Relaxed structures: Zr3CN

Biaxial strain was applied to Zr3CN in the (10-10) plane. Positive strain is tensile. The atoms and the rest of the lattice relaxed, so that the only stress is the imposed one.

Zr3CN (R3c), -1% biaxial strain in the (10-10) plane, relaxed in PBE (Quantum ESPRESSO):
{"group": "Cc", "cell": {"a": 9.967, "b": 5.65, "c": 6.227, "beta": 122.31}, "sites": [["C", "4a", 0.0901, 0.2481, 0.0183], ["N", "4a", 0.4102, 0.2511, 0.9824], ["Zr", "4a", 0.1627, 0.4107, 0.7504], ["Zr", "4a", 0.3394, 0.0837, 0.2495], ["Zr", "4a", 0.4976, 0.4244, 0.7493]]}

Zr3CN (R3c), +1% biaxial strain in the (10-10) plane, relaxed in PBE (Quantum ESPRESSO):
{"group": "Cc", "cell": {"a": 9.802, "b": 5.764, "c": 6.28, "beta": 121.24}, "sites": [["C", "4a", 0.4117, 0.252, 0.9825], ["N", "4a", 0.0881, 0.2487, 0.0169], ["Zr", "4a", 0.0016, 0.4275, 0.2497], ["Zr", "4a", 0.1619, 0.0866, 0.7499], ["Zr", "4a", 0.3366, 0.4075, 0.251]]}

Zr3CN (R3c), +2% biaxial strain in the (10-10) plane, relaxed in PBE (Quantum ESPRESSO):
{"group": "Cc", "cell": {"a": 9.722, "b": 5.821, "c": 6.302, "beta": 120.64}, "sites": [["C", "4a", 0.4127, 0.2544, 0.9827], ["N", "4a", 0.0871, 0.2474, 0.0167], ["Zr", "4a", 0.0013, 0.4292, 0.2493], ["Zr", "4a", 0.1628, 0.0881, 0.7494], ["Zr", "4a", 0.3362, 0.4053, 0.2518]]}

Zr3CN (R3c), +2% biaxial strain in the (10-10) plane, other dimensions held, relaxed in PBE (Quantum ESPRESSO):
{"group": "Cc", "cell": {"a": 9.884, "b": 5.821, "c": 6.345, "beta": 121.28}, "sites": [["C", "4a", 0.4117, 0.2522, 0.9823], ["N", "4a", 0.0882, 0.2487, 0.0175], ["Zr", "4a", 0.0014, 0.4283, 0.2494], ["Zr", "4a", 0.1616, 0.0872, 0.75], ["Zr", "4a", 0.3371, 0.4067, 0.2507]]}
